Relaxed structures: PdGaF6

One point defect at a time was put into PdGaF6: F vacancy (site 2 of 3); F vacancy (site 3 of 3); Ga vacancy. The perfect cell has 32 atoms. Its lattice was held, and the atoms relaxed.

PdGaF6 (P-1), relaxed in r2SCAN+D3(BJ):
{"group": "P-1", "cell": {"a": 4.882, "b": 4.888, "c": 5.291, "alpha": 63.1, "beta": 89.58, "gamma": 61.24}, "sites": [["F", "2i", 0.1113, 0.1439, 0.2555], ["F", "2i", 0.2522, 0.1549, 0.7442], ["F", "2i", 0.4204, 0.46, 0.269], ["Ga", "1f", 0.5, 0, 0.5], ["Pd", "1a", 0, 0, 0]]}

A neutral F vacancy (site 2 of 3) in PdGaF6 (P-1), 32-atom cell, relaxed in r2SCAN:
31
Lattice="-4.9549 -2.7582 -4.5396 -0.22 5.9042 -4.5613 7.4816 -4.3113 0.0105" pbc="T T T"
F -1.593 0.121 -8.04
F 0.735 -1.124 -7.941
F -4.437 1.575 -7.926
Ga -0.131 0.235 -6.802
F -0.822 -1.107 -5.76
F -3.481 0.34 -5.793
F -1.01 1.581 -5.757
F 1.756 3.065 -5.76
F 1.602 -2.804 -5.735
F 3.996 -0.825 -5.677
F 1.441 0.248 -5.709
F -1.13 4.536 -5.68
Pd 0.017 -2.781 -4.586
Pd 4.884 -2.685 -4.575
Pd 2.428 1.549 -4.611
Pd -0.222 5.874 -4.559
F 3.481 -5.786 -3.432
F -1.604 -2.804 -3.436
F 3.265 -2.64 -3.44
F 3.026 0.078 -3.358
F 0.817 -4.343 -3.274
F 0.858 -1.507 -3.329
F 5.735 -1.392 -3.344
F 0.537 1.57 -3.291
F -1.989 0.084 -2.982
Ga -2.383 -1.522 -2.374
Ga 2.462 -1.378 -2.307
Ga -0.138 2.894 -2.295
F 4.061 -1.273 -1.26
F 1.594 -0.138 -1.145
F 6.713 -2.719 -1.034

A neutral F vacancy (site 2 of 3) in PdGaF6 (P-1), 32-atom cell, relaxed in PBEsol:
31
Lattice="-5.013 -2.8024 -4.518 -0.2136 5.9735 -4.5339 7.5732 -4.3623 -0.0049" pbc="T T T"
F -1.604 0.08 -8.014
F 0.767 -1.126 -7.906
F -4.519 1.598 -7.884
Ga -0.125 0.22 -6.771
F -3.524 0.369 -5.758
F 1.604 -2.873 -5.702
F -0.79 -1.143 -5.733
F 4.097 -0.858 -5.654
F 1.468 0.268 -5.677
F -1.039 1.561 -5.716
F 1.817 3.077 -5.738
F -1.14 4.618 -5.651
Pd 0.016 -2.825 -4.565
Pd 4.944 -2.718 -4.563
Pd 2.455 1.562 -4.586
Pd -0.215 5.946 -4.53
F 3.53 -5.883 -3.424
F -1.604 -2.829 -3.427
F 3.324 -2.651 -3.442
F 3.044 0.085 -3.356
F 0.788 -4.403 -3.267
F 0.881 -1.557 -3.317
F 5.808 -1.438 -3.339
F 0.579 1.635 -3.286
F -2.032 0.075 -3.003
Ga -2.406 -1.537 -2.37
Ga 2.494 -1.397 -2.299
Ga -0.14 2.936 -2.278
F 4.105 -1.267 -1.259
F 1.606 -0.164 -1.142
F 6.831 -2.769 -1.047

A neutral F vacancy (site 2 of 3) in PdGaF6 (P-1), 32-atom cell, relaxed in r2SCAN+D3(BJ):
31
Lattice="-4.9137 -2.7289 -4.5408 -0.2237 5.8478 -4.5604 7.4188 -4.2731 0.0157" pbc="T T T"
F -1.594 0.146 -8.038
F 0.71 -1.131 -7.94
F -4.374 1.559 -7.921
Ga -0.135 0.234 -6.801
F -0.846 -1.097 -5.757
F -3.444 0.311 -5.785
F -0.995 1.588 -5.755
F 1.705 3.041 -5.751
F 1.597 -2.749 -5.735
F 3.945 -0.839 -5.679
F 1.43 0.226 -5.706
F -1.121 4.475 -5.684
Pd 0.017 -2.753 -4.586
Pd 4.841 -2.664 -4.566
Pd 2.405 1.537 -4.611
Pd -0.227 5.821 -4.558
F 3.443 -5.705 -3.418
F -1.601 -2.798 -3.441
F 3.227 -2.642 -3.425
F 3.027 0.078 -3.362
F 0.834 -4.293 -3.268
F 0.839 -1.468 -3.329
F 5.679 -1.359 -3.345
F 0.519 1.526 -3.283
F -1.935 0.084 -2.999
Ga -2.364 -1.509 -2.376
Ga 2.437 -1.362 -2.304
Ga -0.138 2.865 -2.295
F 4.035 -1.283 -1.26
F 1.589 -0.108 -1.143
F 6.619 -2.681 -1.026

A neutral F vacancy (site 3 of 3) in PdGaF6 (P-1), 32-atom cell, relaxed in r2SCAN (doubtful: the result may have an error that comes from the set-up or the analysis):
31
Lattice="-4.9549 -2.7582 -4.5396 -0.22 5.9042 -4.5613 7.4816 -4.3113 0.0105" pbc="T T T"
F -4.513 1.605 -8.004
F 0.772 -1.051 -7.884
F -1.697 0.12 -7.882
Ga 2.43 -4.094 -6.804
Ga -0.141 0.213 -6.78
Ga 4.663 0.025 -6.708
F -1.222 4.626 -6.003
F 3.739 -1.217 -5.877
F -3.473 0.329 -5.838
F 1.54 -2.832 -5.686
F -0.78 -1.16 -5.69
F 1.458 0.319 -5.737
F 1.556 3.17 -5.743
F -0.986 1.477 -5.646
F 3.955 1.513 -5.631
Pd 2.578 -7.009 -4.497
Pd -0.049 -2.788 -4.531
Pd 4.893 -2.825 -4.476
Pd 2.351 1.593 -4.529
F 3.965 -5.296 -3.56
F -1.643 -2.778 -3.411
F 0.87 -1.464 -3.393
F 0.739 1.666 -3.405
F 0.724 -4.328 -3.312
F 3.276 -2.71 -3.346
F 3.105 -0.01 -3.314
F 5.796 -1.567 -3.236
Ga 2.435 -1.392 -2.275
F 4.008 -1.331 -1.154
F 1.598 -0.064 -1.176
F 6.826 -2.758 -1.11

A neutral F vacancy (site 3 of 3) in PdGaF6 (P-1), 32-atom cell, relaxed in PBEsol (doubtful: the result may have an error that comes from the set-up or the analysis):
31
Lattice="-5.013 -2.8024 -4.518 -0.2136 5.9735 -4.5339 7.5732 -4.3623 -0.0049" pbc="T T T"
F -4.592 1.617 -7.977
F 0.818 -1.051 -7.863
F -1.704 0.086 -7.844
Ga 2.468 -4.153 -6.783
Ga 4.721 0.025 -6.69
Ga -0.129 0.203 -6.749
F 3.835 -1.249 -5.851
F -3.509 0.346 -5.799
F 1.558 -2.895 -5.668
F -0.747 -1.198 -5.677
F 1.479 0.335 -5.703
F 1.62 3.201 -5.71
F -1.01 1.457 -5.598
F 3.988 1.507 -5.604
Pd 4.956 -2.865 -4.467
Pd -0.041 -2.829 -4.516
Pd -4.964 -2.743 -4.497
Pd 2.386 1.609 -4.505
F 3.966 -5.414 -3.566
F -1.64 -2.785 -3.402
F 0.894 -1.52 -3.382
F 0.77 1.71 -3.387
F 0.701 -4.38 -3.297
F 3.349 -2.742 -3.34
F 3.116 -0.015 -3.308
F 5.873 -1.625 -3.23
Ga 2.474 -1.416 -2.27
F -1.034 -1.208 -1.472
F 4.06 -1.32 -1.154
F 1.595 -0.086 -1.175
F 6.94 -2.787 -1.105

A neutral F vacancy (site 3 of 3) in PdGaF6 (P-1), 32-atom cell, relaxed in r2SCAN+D3(BJ) (doubtful: the result may have an error that comes from the set-up or the analysis):
31
Lattice="-4.9137 -2.7289 -4.5408 -0.2237 5.8478 -4.5604 7.4188 -4.2731 0.0157" pbc="T T T"
F -4.445 1.601 -7.999
F 0.748 -1.067 -7.881
F -1.698 0.146 -7.891
Ga -5.011 0.219 -6.818
Ga -0.146 0.214 -6.78
Ga 4.622 0.02 -6.695
F -1.196 4.544 -5.982
F 3.692 -1.208 -5.851
F -3.437 0.299 -5.831
F 1.533 -2.785 -5.688
F -0.809 -1.139 -5.688
F 1.452 0.297 -5.735
F -0.972 1.49 -5.651
F 1.504 3.144 -5.747
F 3.937 1.52 -5.637
Pd 2.554 -6.941 -4.496
Pd -0.051 -2.758 -4.529
Pd -2.567 1.47 -4.484
Pd 2.33 1.58 -4.532
F 3.914 -5.255 -3.545
F -1.641 -2.765 -3.403
F 0.852 -1.418 -3.402
F 0.717 1.63 -3.405
F 0.75 -4.289 -3.313
F 3.236 -2.705 -3.34
F 3.11 -0.007 -3.308
F 5.734 -1.525 -3.24
Ga 2.413 -1.376 -2.275
F 1.594 -0.036 -1.179
F 6.734 -2.743 -1.116
F 3.979 -1.342 -1.142

A neutral Ga vacancy in PdGaF6 (P-1), 32-atom cell, relaxed in r2SCAN:
31
Lattice="-4.9549 -2.7582 -4.5396 -0.22 5.9042 -4.5613 7.4816 -4.3113 0.0105" pbc="T T T"
F 0.713 -1.072 -7.965
F -1.699 0.106 -7.859
F -4.507 1.691 -7.947
Ga -0.126 0.214 -6.812
F 1.572 -2.887 -5.703
F -0.704 -1.251 -5.743
F -3.477 0.301 -5.745
F 1.406 0.326 -5.741
F -1.035 1.509 -5.718
F 1.65 3.098 -5.709
F 4.069 -1.378 -5.565
F 3.862 1.505 -5.599
F -0.978 4.546 -5.637
Pd 7.255 1.592 -4.551
Pd -0.063 -2.764 -4.543
Pd 4.887 -2.739 -4.54
Pd 2.356 1.598 -4.548
F 3.271 -5.712 -3.454
F -1.57 -2.671 -3.492
F -1.776 0.212 -3.526
F 0.643 -4.264 -3.382
F 3.328 -2.675 -3.373
F 0.721 1.721 -3.388
F 0.887 -1.492 -3.349
F 5.77 -1.468 -3.346
F 2.996 0.085 -3.35
Ga 2.419 -1.38 -2.28
Ga 7.365 -1.36 -2.27
F 3.992 -1.272 -1.233
F 6.8 -2.858 -1.144
F 1.58 -0.094 -1.126

A neutral Ga vacancy in PdGaF6 (P-1), 32-atom cell, relaxed in PBEsol:
31
Lattice="-5.013 -2.8024 -4.518 -0.2136 5.9735 -4.5339 7.5732 -4.3623 -0.0049" pbc="T T T"
F 0.743 -1.08 -7.941
F -4.57 1.703 -7.899
F -1.717 0.072 -7.81
Ga -0.121 0.205 -6.784
F 1.595 -2.942 -5.681
F -0.67 -1.281 -5.71
F -3.522 0.308 -5.703
F 1.426 0.361 -5.721
F -1.058 1.501 -5.693
F 1.696 3.14 -5.666
F 4.159 -1.414 -5.564
F 3.885 1.504 -5.567
F -0.985 4.634 -5.615
Pd -0.043 -2.815 -4.538
Pd 4.953 -2.777 -4.531
Pd 2.376 1.623 -4.519
Pd 7.353 1.611 -4.539
F -1.552 -2.696 -3.49
F -1.826 0.222 -3.493
F 3.318 -5.826 -3.442
F 0.636 -4.333 -3.391
F 3.391 -2.693 -3.365
F 5.855 -1.501 -3.355
F 0.738 1.75 -3.377
F 0.907 -1.553 -3.336
F 3.002 0.089 -3.348
Ga 2.453 -1.397 -2.273
Ga 7.459 -1.376 -2.272
F 6.903 -2.895 -1.158
F 4.05 -1.264 -1.248
F 1.59 -0.112 -1.117

A neutral Ga vacancy in PdGaF6 (P-1), 32-atom cell, relaxed in r2SCAN+D3(BJ):
31
Lattice="-4.9137 -2.7289 -4.5408 -0.2237 5.8478 -4.5604 7.4188 -4.2731 0.0157" pbc="T T T"
F 0.691 -1.085 -7.958
F -1.695 0.132 -7.866
F -4.449 1.677 -7.949
Ga -0.127 0.214 -6.808
F 1.559 -2.836 -5.703
F -0.736 -1.236 -5.741
F -3.44 0.281 -5.747
F 1.405 0.291 -5.735
F -1.015 1.516 -5.713
F 1.603 3.06 -5.711
F 4.018 -1.362 -5.565
F 3.843 1.506 -5.606
F -0.967 4.483 -5.637
Pd -0.071 -2.733 -4.538
Pd 4.843 -2.714 -4.535
Pd 2.339 1.578 -4.548
Pd 7.188 1.574 -4.545
F -1.574 -2.661 -3.48
F -1.75 0.208 -3.521
F 3.235 -5.638 -3.449
F 0.665 -4.216 -3.374
F 3.283 -2.67 -3.373
F 0.864 -1.446 -3.351
F 0.709 1.681 -3.383
F 5.707 -1.436 -3.34
F 3.004 0.083 -3.344
Ga 2.395 -1.369 -2.278
Ga 7.3 -1.35 -2.265
F 3.962 -1.288 -1.22
F 6.716 -2.832 -1.137
F 1.577 -0.07 -1.128
